Tetragonal Zr4PtIn3 from first principles

This crystal was derived from Zr4AuIn3 (P4/mmm) by replacing Au by Pt.

How was it computed?
We optimised the atoms and lattice with plane-wave r2SCAN in our DFT code, keeping the symmetry. For comparison we relaxed it with the hybrid HSE06 (our DFT code), PBEsol (our DFT code) and the machine-learned potential SevenNet-0.

Computing times, on virtual CPUs of a shared AMD EPYC server
Method | k-points | One run
r2SCAN (our DFT code) | 13×13×3 | 58 s on 1 CPU
r2SCAN (VASP) | 13×13×3 | not given
PBEsol (our DFT code) | 13×13×3 | 46 s on 1 CPU
r2SCAN+SOC (our DFT code) | 13×13×3 | 1.8 min on 2 CPUs
HSE06 (our DFT code) | 11×11×3 | 43 s on 8 CPUs
SevenNet-0 | n/a | under 1 s on 1 CPU
One run is the wall time to compute the 8-atom cell from scratch, at fixed geometry with those k-points, plus any analysis of its bands, orbitals and charges, which differs between methods.

HSE06 tends to make a metal's bands too wide and its moments too large, so a GGA is often nearer to measurement. The density of states is a broadened average over interpolated bands, and can be 20% or more from the value at the Fermi level itself.

Where are the atoms?
The crystal is tetragonal, P4/mmm (No. 123), with a = 3.135 Å, c = 17.115 Å. Its sites are Zr 2g (0, 0, 0.1079), 2g (0, 0, 0.3707); In 1d (1/2, 1/2, 1/2), 2h (1/2, 1/2, 0.2398); Pt 1c (1/2, 1/2, 0).

What does the calculation predict?
Property | r2SCAN | HSE06 | PBEsol | SevenNet-0
Formation energy (eV/atom) | −0.578 | −0.568 | −0.535 | −0.494
Volume per atom (Å³) | 21.02 | 20.91 | 20.39 | 21.39
Bulk modulus (GPa) | 109 | 112 | 113 | 102
Density of states at E_F (states/eV per atom) | 0.64 | 0.58 | 0.70 | n/a
Shear modulus (GPa) | 52 | 50 | 53 | 23
Debye temperature from elasticity (K) | 291 | 284 | 291 | 195
Highest phonon at Γ (cm⁻¹) | n/a | 192 | 196 | 180

It has no band gap in r2SCAN, and the states at the Fermi level are mainly Zr d. It has none in HSE06 either.

What is known of its stability?
At 0 K, PBEsol finds no imaginary vibration at the zone centre.